Relaxed structures: Ag2CrGaF8

One point defect at a time was put into Ag2CrGaF8: F vacancy (next to 1 Ga); F vacancy (next to 1 Cr); Ag vacancy. The perfect cell has 24 atoms. Its lattice was held, and the atoms relaxed.

Ag2CrGaF8 (Cmmm), spin-polarized, relaxed in r2SCAN:
{"group": "Cmmm", "cell": {"a": 7.41, "b": 7.563, "c": 6.035}, "sites": [["Ag", "4k", 0, 0, 0.2484], ["Cr", "2c", 0, 0.5, 0.5], ["F", "4g", 0.2457, 0.5, 0], ["F", "4h", 0.2474, 0, 0.5], ["F", "8n", 0, 0.3353, 0.2508], ["Ga", "2b", 0, 0.5, 0]]}

Ag2CrGaF8 (Cmmm), spin-polarized, relaxed in r2SCAN+rVV10:
{"group": "Cmmm", "cell": {"a": 7.389, "b": 7.461, "c": 6.013}, "sites": [["Ag", "4k", 0, 0, 0.2482], ["Cr", "2c", 0, 0.5, 0.5], ["F", "4g", 0.2459, 0.5, 0], ["F", "4h", 0.2472, 0, 0.5], ["F", "8n", 0, 0.333, 0.2507], ["Ga", "2b", 0, 0.5, 0]]}

A neutral Ag vacancy in Ag2CrGaF8 (Cmmm), 24-atom cell, spin-polarized, relaxed in r2SCAN:
23
Lattice="7.4097 0 0 0 -7.5633 0 -3.7048 3.7816 -6.0352" pbc="T T T"
Ga 0 -3.782 -6.031
Ga 3.705 0 -6
F 0 -2.539 -4.476
F 3.705 -1.227 -4.509
Ag 0 0 -4.541
F 3.705 1.227 -4.509
F 0 2.539 -4.476
F -1.822 -3.782 -3.026
Cr 0 -3.782 -2.994
F 1.822 -3.782 -3.026
F -1.828 0 -2.999
F 1.828 0 -2.999
Cr 3.705 0 -3.029
Ag 3.705 -3.782 -1.709
F 3.705 -6.309 -1.546
F 0 -5.018 -1.514
F 0 -2.545 -1.514
F 3.705 -1.254 -1.546
Ag 0 0 -1.306
F 1.849 -3.782 -0.039
F 5.561 -3.782 -0.039
F 1.906 0 -0.016
F 5.503 0 -0.016

A neutral Ag vacancy in Ag2CrGaF8 (Cmmm), 24-atom cell, spin-polarized, relaxed in PBEsol:
23
Lattice="7.37 0 0 0 -7.6201 0 -3.685 3.8101 -6.0276" pbc="T T T"
Ga 3.685 0 -5.999
F 0 -2.567 -4.454
F 3.685 -1.228 -4.487
Ag 0 0 -4.524
F 3.685 1.228 -4.487
F 0 2.567 -4.454
F -1.805 -3.81 -2.995
Cr 0 -3.81 -2.996
F 1.805 -3.81 -2.995
F -1.832 0 -3.007
F 1.832 0 -3.007
Cr 3.685 0 -3.033
Ag 3.685 -3.81 -1.696
F 3.685 -6.368 -1.574
F 3.685 -1.252 -1.574
F 0 -5.05 -1.528
F 0 -2.571 -1.528
Ag 0 0 -1.335
F 1.849 -3.81 -0.023
F 5.521 -3.81 -0.023
F 1.885 0 -0.016
Ga 3.685 0 -0.006
F 5.485 0 -0.016

A neutral Ag vacancy in Ag2CrGaF8 (Cmmm), 24-atom cell, spin-polarized, relaxed in r2SCAN+rVV10:
23
Lattice="7.3894 0 0 0 -7.4606 0 -3.6947 3.7303 -6.0131" pbc="T T T"
Ga 0 -3.73 -6.006
Ga 3.695 0 -5.975
F 0 -2.485 -4.462
F 3.695 -1.231 -4.493
Ag 0 0 -4.527
F 3.695 1.231 -4.493
F 0 2.485 -4.462
F -1.824 -3.73 -3.026
Cr 0 -3.73 -2.983
F 1.824 -3.73 -3.026
F -1.819 0 -2.984
F 1.819 0 -2.984
Cr 3.695 0 -3.017
Ag 3.695 -3.73 -1.702
F 3.695 -6.207 -1.535
F 0 -4.967 -1.508
F 0 -2.494 -1.508
F 3.695 -1.254 -1.535
Ag 0 0 -1.302
F 1.847 -3.73 -0.043
F 5.543 -3.73 -0.043
F 1.896 0 -0.009
F 5.494 0 -0.009
